Relaxed structures: CuSn2

Films of CuSn2 were cut with (110), (111) or (311) faces. Each has the bulk's composition, and bare surfaces. The in-plane lattice was held at the bulk's, and all atoms relaxed.

The (110) surface of CuSn2 (Fm-3m), 11.3 Å film, relaxed in r2SCAN:
15
Lattice="6.4275 0 0 0 4.5449 0 0 0 22.0368" pbc="T T F"
Sn 1.61 0 6.419
Sn 4.818 0 6.419
Cu 3.214 2.272 6.679
Sn 1.571 2.272 8.725
Sn 4.856 2.272 8.725
Cu 0 0 8.752
Sn 1.613 0 11.018
Sn 4.815 0 11.018
Cu 3.214 2.272 11.018
Cu 0 0 13.285
Sn 1.571 2.272 13.312
Sn 4.856 2.272 13.312
Cu 3.214 2.272 15.358
Sn 1.61 0 15.618
Sn 4.818 0 15.618

The (110) surface of CuSn2 (Fm-3m), 11.3 Å film, relaxed in PBEsol:
15
Lattice="6.39 0 0 0 4.5184 0 0 0 22.0368" pbc="T T F"
Sn 1.603 0 6.451
Sn 4.787 0 6.451
Cu 3.195 2.259 6.684
Sn 1.566 2.259 8.741
Sn 4.824 2.259 8.741
Cu 0 0 8.761
Sn 1.6 0 11.018
Sn 4.79 0 11.018
Cu 3.195 2.259 11.018
Cu 0 0 13.276
Sn 1.566 2.259 13.296
Sn 4.824 2.259 13.296
Cu 3.195 2.259 15.352
Sn 1.603 0 15.586
Sn 4.787 0 15.586

The (311) surface of CuSn2 (Fm-3m), 9.6 Å film, relaxed in r2SCAN:
15
Lattice="7.8721 0 0 -1.312 4.3515 0 0 0 21.6699" pbc="T T F"
Sn 6.223 1.876 6.655
Sn 0.916 0.276 7.294
Cu 3.541 1.068 7.354
Sn 2.411 3.1 8.399
Cu -0.206 2.311 9.012
Sn 5.1 1.538 9.407
Sn 6.537 4.344 10.401
Cu 3.936 3.56 10.835
Sn 1.335 2.776 11.269
Sn 4.084 1.231 12.263
Cu 1.518 0.458 12.658
Sn 5.461 4.02 13.271
Cu 5.643 1.701 14.316
Sn 0.396 2.493 14.376
Sn 2.961 0.893 15.015

The (311) surface of CuSn2 (Fm-3m), 9.6 Å film, relaxed in PBEsol:
15
Lattice="7.8261 0 0 -1.3043 4.326 0 0 0 21.6699" pbc="T T F"
Sn 6.18 1.863 6.672
Sn 0.933 0.281 7.321
Cu 3.566 1.075 7.339
Sn 2.408 3.086 8.395
Cu -0.186 2.304 9.009
Sn 5.086 1.534 9.423
Sn 6.5 4.319 10.397
Cu 3.913 3.539 10.835
Sn 1.326 2.759 11.273
Sn 4.044 1.219 12.247
Cu 1.49 0.449 12.661
Sn 5.418 3.993 13.275
Cu 5.564 1.678 14.33
Sn 0.371 2.472 14.349
Sn 2.95 0.889 14.998
